Relaxed structures: In4AlSb5

In In4AlSb5, one Al atom in 4 was replaced by Ti or Cd. All runs used one cell of 40 atoms, in which the atoms and the lattice relaxed.

In4AlSb5 (I-4), relaxed in r2SCAN+D3(BJ)-ATM:
{"group": "I-4", "cell": {"a": 10.188, "c": 6.447}, "sites": [["Al", "2a", 0, 0, 0], ["In", "8g", 0.1004, 0.2967, 0.4999], ["Sb", "2c", 0, 0.5, 0.25], ["Sb", "8g", 0.0953, 0.8073, 0.763]]}

Ti substituting for Al in In4AlSb5 (I-4), 1 in 4, spin-polarized, relaxed in r2SCAN:
{"group": "I-4", "cell": {"a": 14.476, "c": 13.004}, "sites": [["Al", "2b", 0, 0, 0.5], ["Al", "2c", 0, 0.5, 0.25], ["Al", "2d", 0, 0.5, 0.75], ["In", "8g", 0.097, 0.3011, 0.0004], ["In", "8g", 0.0983, 0.8003, 0.2522], ["In", "8g", 0.0985, 0.3018, 0.5006], ["In", "8g", 0.0996, 0.8004, 0.747], ["Sb", "8g", 0.0486, 0.6431, 0.3698], ["Sb", "8g", 0.0486, 0.1442, 0.618], ["Sb", "8g", 0.0489, 0.6445, 0.8677], ["Sb", "8g", 0.0493, 0.1452, 0.1228], ["Sb", "8g", 0.2484, 0.7512, 0.1234], ["Ti", "2a", 0, 0, 0]]}

Ti substituting for Al in In4AlSb5 (I-4), 1 in 4, spin-polarized, relaxed in PBEsol:
{"group": "I-4", "cell": {"a": 14.423, "c": 12.917}, "sites": [["Al", "2b", 0, 0, 0.5], ["Al", "2c", 0, 0.5, 0.25], ["Al", "2d", 0, 0.5, 0.75], ["In", "8g", 0.0979, 0.3023, 0.0001], ["In", "8g", 0.0983, 0.8008, 0.2509], ["In", "8g", 0.0985, 0.3013, 0.5009], ["In", "8g", 0.0991, 0.8007, 0.7483], ["Sb", "8g", 0.0479, 0.6441, 0.3692], ["Sb", "8g", 0.0485, 0.144, 0.6188], ["Sb", "8g", 0.0489, 0.6444, 0.8683], ["Sb", "8g", 0.0492, 0.1445, 0.1193], ["Sb", "8g", 0.2492, 0.7505, 0.1239], ["Ti", "2a", 0, 0, 0]]}

Ti substituting for Al in In4AlSb5 (I-4), 1 in 4, spin-polarized, relaxed in r2SCAN+D3(BJ)-ATM:
{"group": "I-4", "cell": {"a": 14.411, "c": 12.952}, "sites": [["Al", "2b", 0, 0, 0.5], ["Al", "2c", 0, 0.5, 0.25], ["Al", "2d", 0, 0.5, 0.75], ["In", "8g", 0.0968, 0.3009, 0.0005], ["In", "8g", 0.0984, 0.8003, 0.2524], ["In", "8g", 0.0985, 0.3019, 0.5006], ["In", "8g", 0.0997, 0.8003, 0.7469], ["Sb", "8g", 0.0486, 0.1443, 0.6179], ["Sb", "8g", 0.0486, 0.6429, 0.3699], ["Sb", "8g", 0.0489, 0.6446, 0.8676], ["Sb", "8g", 0.0493, 0.1451, 0.1229], ["Sb", "8g", 0.2483, 0.7513, 0.1233], ["Ti", "2a", 0, 0, 0]]}

Cd substituting for Al in In4AlSb5 (I-4), 1 in 4, relaxed in r2SCAN:
{"group": "I-4", "cell": {"a": 14.509, "c": 12.968}, "sites": [["Al", "2b", 0, 0, 0.5], ["Al", "2c", 0, 0.5, 0.25], ["Al", "2d", 0, 0.5, 0.75], ["Cd", "2a", 0, 0, 0], ["In", "8g", 0.0958, 0.3026, 0.0022], ["In", "8g", 0.0972, 0.7999, 0.2518], ["In", "8g", 0.1005, 0.3006, 0.5008], ["In", "8g", 0.1009, 0.8009, 0.7472], ["Sb", "8g", 0.0462, 0.6435, 0.3704], ["Sb", "8g", 0.0485, 0.1439, 0.6189], ["Sb", "8g", 0.0495, 0.6447, 0.8674], ["Sb", "8g", 0.0507, 0.1489, 0.1239], ["Sb", "8g", 0.2464, 0.2485, 0.8771]]}

Cd substituting for Al in In4AlSb5 (I-4), 1 in 4, relaxed in PBEsol:
{"group": "I-4", "cell": {"a": 14.427, "c": 12.89}, "sites": [["Al", "2b", 0, 0, 0.5], ["Al", "2c", 0, 0.5, 0.25], ["Al", "2d", 0, 0.5, 0.75], ["Cd", "2a", 0, 0, 0], ["In", "8g", 0.0957, 0.3027, 0.0023], ["In", "8g", 0.0971, 0.8, 0.2516], ["In", "8g", 0.1007, 0.3005, 0.5009], ["In", "8g", 0.1011, 0.801, 0.7473], ["Sb", "8g", 0.0462, 0.6439, 0.3706], ["Sb", "8g", 0.0485, 0.1441, 0.6192], ["Sb", "8g", 0.0496, 0.645, 0.8675], ["Sb", "8g", 0.0505, 0.1484, 0.1234], ["Sb", "8g", 0.2463, 0.2485, 0.8771]]}

Cd substituting for Al in In4AlSb5 (I-4), 1 in 4, relaxed in r2SCAN+D3(BJ)-ATM:
{"group": "I-4", "cell": {"a": 14.446, "c": 12.914}, "sites": [["Al", "2b", 0, 0, 0.5], ["Al", "2c", 0, 0.5, 0.25], ["Al", "2d", 0, 0.5, 0.75], ["Cd", "2a", 0, 0, 0], ["In", "8g", 0.0957, 0.3027, 0.0022], ["In", "8g", 0.0972, 0.8, 0.2518], ["In", "8g", 0.1006, 0.3005, 0.5008], ["In", "8g", 0.1009, 0.8009, 0.7472], ["Sb", "8g", 0.0461, 0.6436, 0.3704], ["Sb", "8g", 0.0485, 0.1439, 0.6189], ["Sb", "8g", 0.0495, 0.6447, 0.8673], ["Sb", "8g", 0.0507, 0.1489, 0.1239], ["Sb", "8g", 0.2463, 0.2485, 0.8771]]}
